Relaxed structures: YbCuAl2

One point defect at a time was put into YbCuAl2: Al vacancy; Cu vacancy (site 2 of 2); Al-on-Yb antisite (20-fold site). The perfect cell has 36 atoms. Its lattice was held, and the atoms relaxed.

YbCuAl2 (C2/m), relaxed in PBEsol:
{"group": "C2/m", "cell": {"a": 9.357, "b": 5.402, "c": 8.868, "beta": 110.59}, "sites": [["Al", "4i", 0.0807, 0.5, 0.2408], ["Al", "8j", 0.17, 0.2494, 0.7592], ["Cu", "2d", 0, 0.5, 0.5], ["Cu", "4i", 0.1654, 0.5, 0.9965], ["Yb", "2a", 0, 0, 0], ["Yb", "4i", 0.144, 0, 0.432]]}

A neutral Al vacancy in YbCuAl2 (C2/m), 36-atom cell, relaxed in PBEsol:
35
Lattice="0 3.1189 -8.3015 0 -9.3569 -0.0001 -8.1035 4.6785 0.0001" pbc="T T T"
Cu -0.051 -3.064 -8.281
Yb -2.721 -1.589 -8.272
Yb -8.091 -1.527 -8.278
Yb -5.425 3.132 -8.299
Cu -5.442 6.25 -8.275
Al -6.73 0.777 -6.357
Al -4.052 -3.913 -6.312
Al -1.352 -3.903 -6.296
Al -5.386 -1.561 -6.291
Al -4.035 0.767 -6.32
Al -1.34 0.777 -6.292
Al -8.101 3.124 -6.285
Al -2.703 3.114 -6.324
Al -6.757 5.461 -6.292
Yb -2.68 -1.577 -4.687
Yb -8.098 -1.534 -4.708
Yb -5.411 3.103 -4.716
Cu -8 1.506 -4.219
Cu -2.694 1.546 -4.153
Cu -5.389 -3.122 -4.139
Yb -2.717 -4.688 -3.585
Yb -5.394 -0.004 -3.583
Yb -0.001 0.015 -3.584
Al -1.355 -7.008 -2.002
Al -5.417 -4.683 -2.001
Al -0.05 -4.613 -2.018
Al -6.748 -2.294 -1.971
Al -4.027 -2.33 -1.969
Al -2.691 -0.03 -1.967
Al -4.087 2.311 -1.988
Al -6.827 2.352 -2.007
Cu -5.372 -3.15 -0.03
Cu -0.059 -3.086 -0.041
Cu -2.617 -1.611 -0.007
Cu -2.688 1.556 -0.031

A neutral Cu vacancy (site 2 of 2) in YbCuAl2 (C2/m), 36-atom cell, relaxed in PBEsol:
35
Lattice="0 3.1189 -8.3015 0 -9.3569 -0.0001 -8.1035 4.6785 0.0001" pbc="T T T"
Cu -5.406 -3.12 -8.268
Yb -2.701 -1.541 -8.3
Cu -8.1 1.558 -8.268
Al -4.039 0.781 -6.394
Al -1.363 0.781 -6.394
Al -2.701 3.105 -6.388
Al -4.041 -3.892 -6.297
Al -1.362 -3.892 -6.297
Al -5.407 -1.555 -6.293
Al -6.755 0.769 -6.284
Al -8.099 3.123 -6.293
Al -6.751 5.447 -6.284
Yb -0.035 -6.256 -4.735
Yb -2.701 -1.526 -4.701
Yb -5.368 3.101 -4.735
Cu -5.398 -3.115 -4.141
Cu -0.005 -3.115 -4.141
Cu -2.701 1.552 -4.15
Yb -2.701 -4.643 -3.564
Yb -5.39 -0.016 -3.565
Yb -0.012 -0.016 -3.565
Al -1.349 -7.003 -2.007
Al -5.41 -4.685 -2.006
Al -6.765 -2.343 -2.009
Al -8.096 -0.007 -2.005
Al -6.74 2.335 -2.009
Al -4.053 2.354 -2.006
Al -4.053 -2.337 -1.935
Al -1.349 -2.337 -1.935
Al -2.701 0.001 -1.946
Cu -2.701 -7.731 -0.033
Cu -5.471 -3.153 -0.025
Yb -5.387 -0.01 -0.004
Yb -0.015 -0.01 -0.004
Cu -8.035 1.526 -0.025

A neutral Al-on-Yb antisite (20-fold site) in YbCuAl2 (C2/m), 36-atom cell, relaxed in PBEsol:
{"group": "C2/m", "cell": {"a": 9.357, "b": 16.207, "c": 8.868, "beta": 110.59}, "sites": [["Al", "2a", 0, 0, 0], ["Al", "4i", 0.0723, 0.5, 0.2169], ["Al", "8j", 0.0831, 0.1699, 0.2477], ["Al", "8j", 0.1617, 0.4144, 0.7528], ["Al", "8j", 0.1734, 0.0845, 0.7506], ["Al", "8j", 0.1783, 0.2495, 0.7834], ["Cu", "2d", 0, 0.5, 0.5], ["Cu", "4h", 0, 0.1659, 0.5], ["Cu", "4i", 0.2097, 0.5, 0.9973], ["Cu", "8j", 0.1434, 0.1444, 0.9959], ["Yb", "4g", 0, 0.3331, 0], ["Yb", "4i", 0.1426, 0, 0.4236], ["Yb", "8j", 0.1431, 0.3322, 0.4328]]}
